Hexagonal Ta4NbN5 from first principles

The starting structure is that of TaN (P-6m2), with 1/5 of the Ta replaced by Nb in one ordered arrangement.

Method
We optimised the atoms and lattice with plane-wave r2SCAN in our DFT code, keeping the symmetry. For comparison we relaxed it with PBEsol (our DFT code), the machine-learned potential SevenNet-l3i5 and the hybrid HISS (our DFT code).

Computing times, on virtual CPUs of a shared AMD EPYC server
Method | k-points | One run
r2SCAN (our DFT code) | 12×12×2 | 31 s on 1 CPU
r2SCAN (GPAW) | 12×12×2 | not given
PBEsol (our DFT code) | 12×12×2 | 26 s on 1 CPU
OFR2 (VASP) | 12×12×2 | not given
r2SCAN+SOC (our DFT code) | 12×12×2 | 2.7 min on 2 CPUs
HSE06 (our DFT code) | 11×11×2 | 43 s on 4 CPUs
HISS (our DFT code) | 11×11×2 | 41 s on 4 CPUs
SevenNet-l3i5 | n/a | under 1 s on 1 CPU
PBEsol+DMFT (w2dynamics) | 18×18×4 | not given
One run is the wall time to compute the 10-atom cell from scratch, at fixed geometry with those k-points, plus any analysis of its bands, orbitals and charges, which differs between methods. DMFT's k-points and times are for primitive cells, which can have fewer atoms, and one run covers its bands and all the iterations of its loop.

HISS tends to make a metal's bands too wide and its moments too large, so a GGA is often nearer to measurement. HISS is a doubly range-separated hybrid on PBE, with exact exchange only at middle range. The density of states is a broadened average over interpolated bands, and can be 20% or more from the value at the Fermi level itself.

Structure
data_Ta4NbN5
_symmetry_space_group_name_H-M 'P-6m2'
_symmetry_Int_Tables_number 187
_cell_length_a 2.939
_cell_length_b 2.939
_cell_length_c 14.416
_cell_angle_alpha 90
_cell_angle_beta 90
_cell_angle_gamma 120
loop_
_atom_site_label
_atom_site_fract_x
_atom_site_fract_y
_atom_site_fract_z
N1 0.6667 0.3333 0
N2 0.6667 0.3333 0.1999
N3 0.6667 0.3333 0.399
Nb1 0 0 0.5
Ta1 0 0 0.1
Ta2 0 0 0.3001

Stability
At 0 K, PBEsol finds no imaginary vibration in a supercell of 500 atoms.

Properties
Property | Method and value
Formation energy (eV/atom) | r2SCAN gives −1.335, PBEsol gives −1.334, SevenNet-l3i5 gives −1.171
Volume per atom (Å³) | r2SCAN gives 10.79, PBEsol gives 10.64, SevenNet-l3i5 gives 10.98, HISS gives 10.57
Bulk modulus (GPa) | PBEsol gives 359, SevenNet-l3i5 gives 332
Density of states at E_F (states/eV per atom) | r2SCAN gives 0.03, PBEsol gives 0.04
Shear modulus (GPa) | PBEsol gives 253, SevenNet-l3i5 gives 195
Debye temperature from elasticity (K) | PBEsol gives 640, SevenNet-l3i5 gives 567
Highest phonon at Γ (cm⁻¹) | PBEsol gives 628, SevenNet-l3i5 gives 681

It has no band gap in r2SCAN, and the states at the Fermi level are mainly Ta d and Nb d. It has none in HSE06 either. Dynamical mean-field theory (PBEsol+DMFT in w2dynamics; U = 3.1 eV and J = 0.48 eV on Nb d; a static U of 6 eV on N p) describes the paramagnet at 600 K. Such results depend on U and J, and some true Mott insulators stay metals. The paramagnet is a Fermi liquid. It has a mass enhancement of 1.0 and no large unscreened d moment.